Relaxed structures: YScO4

Biaxial strain was applied to YScO4 in the (001) plane. Positive strain is tensile. Indices refer to the conventional cell of the ordered crystal (Cm). The atoms and the rest of the lattice relaxed, so that the only stress is the imposed one.

YScO4 (Cm), relaxed in HSE06 (VASP):
{"group": "Cm", "cell": {"a": 6.692, "b": 3.543, "c": 5.949, "beta": 95.9}, "sites": [["O", "2a", 0.0362, 0, 0.385], ["O", "2a", 0.084, 0.5, 0.7622], ["O", "2a", 0.2738, 0.5, 0.6662], ["O", "2a", 0.3263, 0, 0.0961], ["Sc", "2a", 0.3592, 0, 0.4544], ["Y", "2a", 0.4994, 0.5, 0.9999]]}

YScO4 (Cm), -1% biaxial strain in the (001) plane, relaxed in HSE06 (VASP):
{"group": "Cm", "cell": {"a": 6.625, "b": 3.508, "c": 6.009, "beta": 95.97}, "sites": [["O", "2a", 0.0363, 0, 0.3843], ["O", "2a", 0.0838, 0.5, 0.7619], ["O", "2a", 0.2749, 0.5, 0.6666], ["O", "2a", 0.3256, 0, 0.097], ["Sc", "2a", 0.36, 0, 0.4544], ["Y", "2a", 0.4981, 0.5, 0.9995]]}

YScO4 (Cm), -1% biaxial strain in the (001) plane, relaxed in PBEsol (VASP):
{"group": "Cm", "cell": {"a": 6.601, "b": 3.51, "c": 5.96, "beta": 96.05}, "sites": [["O", "2a", 0.0364, 0, 0.3865], ["O", "2a", 0.0832, 0.5, 0.7634], ["O", "2a", 0.2765, 0.5, 0.6636], ["O", "2a", 0.3256, 0, 0.0964], ["Sc", "2a", 0.3594, 0, 0.4545], ["Y", "2a", 0.4977, 0.5, 0.9994]]}

YScO4 (Cm), -1% biaxial strain in the (001) plane, relaxed in r2SCAN (VASP):
{"group": "Cm", "cell": {"a": 6.632, "b": 3.526, "c": 6.018, "beta": 96.11}, "sites": [["O", "2a", 0.0364, 0, 0.3856], ["O", "2a", 0.0832, 0.5, 0.7635], ["O", "2a", 0.2764, 0.5, 0.6641], ["O", "2a", 0.3253, 0, 0.0968], ["Sc", "2a", 0.3603, 0, 0.4548], ["Y", "2a", 0.4971, 0.5, 0.9991]]}

YScO4 (Cm), -0.5% biaxial strain in the (001) plane, relaxed in HSE06 (VASP):
{"group": "Cm", "cell": {"a": 6.658, "b": 3.525, "c": 5.979, "beta": 95.93}, "sites": [["O", "2a", 0.0363, 0, 0.3847], ["O", "2a", 0.0838, 0.5, 0.762], ["O", "2a", 0.2743, 0.5, 0.6664], ["O", "2a", 0.326, 0, 0.0966], ["Sc", "2a", 0.3596, 0, 0.4544], ["Y", "2a", 0.4988, 0.5, 0.9997]]}

YScO4 (Cm), -0.5% biaxial strain in the (001) plane, relaxed in PBEsol (VASP):
{"group": "Cm", "cell": {"a": 6.635, "b": 3.528, "c": 5.927, "beta": 96.0}, "sites": [["O", "2a", 0.0364, 0, 0.3869], ["O", "2a", 0.0833, 0.5, 0.7636], ["O", "2a", 0.2758, 0.5, 0.6633], ["O", "2a", 0.3259, 0, 0.0958], ["Sc", "2a", 0.3589, 0, 0.4546], ["Y", "2a", 0.4985, 0.5, 0.9996]]}

YScO4 (Cm), -0.5% biaxial strain in the (001) plane, relaxed in r2SCAN (VASP):
{"group": "Cm", "cell": {"a": 6.666, "b": 3.544, "c": 5.987, "beta": 96.07}, "sites": [["O", "2a", 0.0364, 0, 0.386], ["O", "2a", 0.0833, 0.5, 0.7636], ["O", "2a", 0.2758, 0.5, 0.6638], ["O", "2a", 0.3257, 0, 0.0962], ["Sc", "2a", 0.3598, 0, 0.4548], ["Y", "2a", 0.4978, 0.5, 0.9993]]}

YScO4 (Cm), +0.5% biaxial strain in the (001) plane, relaxed in HSE06 (VASP):
{"group": "Cm", "cell": {"a": 6.725, "b": 3.561, "c": 5.919, "beta": 95.87}, "sites": [["O", "2a", 0.0361, 0, 0.3854], ["O", "2a", 0.0841, 0.5, 0.7624], ["O", "2a", 0.2732, 0.5, 0.6659], ["O", "2a", 0.3266, 0, 0.0957], ["Sc", "2a", 0.3588, 0, 0.4544], ["Y", "2a", 0.5, 0.5, 0]]}

YScO4 (Cm), +0.5% biaxial strain in the (001) plane, relaxed in PBEsol (VASP):
{"group": "Cm", "cell": {"a": 6.701, "b": 3.563, "c": 5.863, "beta": 95.92}, "sites": [["O", "2a", 0.0363, 0, 0.388], ["O", "2a", 0.0836, 0.5, 0.7642], ["O", "2a", 0.2746, 0.5, 0.6626], ["O", "2a", 0.3266, 0, 0.0946], ["Sc", "2a", 0.3579, 0, 0.4548], ["Y", "2a", 0.4998, 0.5, 0.9998]]}

YScO4 (Cm), +0.5% biaxial strain in the (001) plane, relaxed in r2SCAN (VASP):
{"group": "Cm", "cell": {"a": 6.733, "b": 3.579, "c": 5.924, "beta": 95.98}, "sites": [["O", "2a", 0.0363, 0, 0.3869], ["O", "2a", 0.0835, 0.5, 0.7641], ["O", "2a", 0.2747, 0.5, 0.6632], ["O", "2a", 0.3264, 0, 0.0952], ["Sc", "2a", 0.3588, 0, 0.4549], ["Y", "2a", 0.4992, 0.5, 0.9996]]}

YScO4 (Cm), +1% biaxial strain in the (001) plane, relaxed in HSE06 (VASP):
{"group": "Cm", "cell": {"a": 6.758, "b": 3.579, "c": 5.889, "beta": 95.84}, "sites": [["O", "2a", 0.0361, 0, 0.3858], ["O", "2a", 0.0843, 0.5, 0.7626], ["O", "2a", 0.2726, 0.5, 0.6656], ["O", "2a", 0.3269, 0, 0.0953], ["Sc", "2a", 0.3584, 0, 0.4544], ["Y", "2a", 0.0005, 0, 0]]}

YScO4 (Cm), +1% biaxial strain in the (001) plane, relaxed in PBEsol (VASP):
{"group": "Cm", "cell": {"a": 6.735, "b": 3.581, "c": 5.83, "beta": 95.88}, "sites": [["O", "2a", 0.0363, 0, 0.3885], ["O", "2a", 0.0838, 0.5, 0.7645], ["O", "2a", 0.2741, 0.5, 0.6621], ["O", "2a", 0.3269, 0, 0.094], ["Sc", "2a", 0.3574, 0, 0.4549], ["Y", "2a", 0.0004, 0, 0.9997]]}

YScO4 (Cm), +1% biaxial strain in the (001) plane, relaxed in r2SCAN (VASP):
{"group": "Cm", "cell": {"a": 6.766, "b": 3.597, "c": 5.892, "beta": 95.94}, "sites": [["O", "2a", 0.0362, 0, 0.3874], ["O", "2a", 0.0836, 0.5, 0.7644], ["O", "2a", 0.2741, 0.5, 0.6629], ["O", "2a", 0.3267, 0, 0.0947], ["Sc", "2a", 0.3583, 0, 0.4549], ["Y", "2a", 0.4998, 0.5, 0.9996]]}

YScO4 (Cm), +1% biaxial strain in the (001) plane, other dimensions held, relaxed in HSE06 (VASP):
{"group": "Cm", "cell": {"a": 6.758, "b": 3.579, "c": 5.949, "beta": 95.96}, "sites": [["O", "2a", 0.036, 0, 0.3848], ["O", "2a", 0.0841, 0.5, 0.7619], ["O", "2a", 0.273, 0.5, 0.6667], ["O", "2a", 0.3268, 0, 0.0961], ["Sc", "2a", 0.359, 0, 0.4541], ["Y", "2a", 0.5, 0.5, 0.0003]]}

YScO4 (Cm), +1% biaxial strain in the (001) plane, other dimensions held, relaxed in PBEsol (VASP):
{"group": "Cm", "cell": {"a": 6.735, "b": 3.581, "c": 5.896, "beta": 96.02}, "sites": [["O", "2a", 0.0362, 0, 0.3872], ["O", "2a", 0.0835, 0.5, 0.7636], ["O", "2a", 0.2745, 0.5, 0.6635], ["O", "2a", 0.3268, 0, 0.095], ["Sc", "2a", 0.358, 0, 0.4544], ["Y", "2a", 0.4998, 0.5, 0.0001]]}

YScO4 (Cm), +1% biaxial strain in the (001) plane, other dimensions held, relaxed in r2SCAN (VASP):
{"group": "Cm", "cell": {"a": 6.766, "b": 3.597, "c": 5.956, "beta": 96.08}, "sites": [["O", "2a", 0.0361, 0, 0.3862], ["O", "2a", 0.0834, 0.5, 0.7636], ["O", "2a", 0.2746, 0.5, 0.6641], ["O", "2a", 0.3266, 0, 0.0955], ["Sc", "2a", 0.3589, 0, 0.4546], ["Y", "2a", 0.4992, 0.5, 0.9999]]}
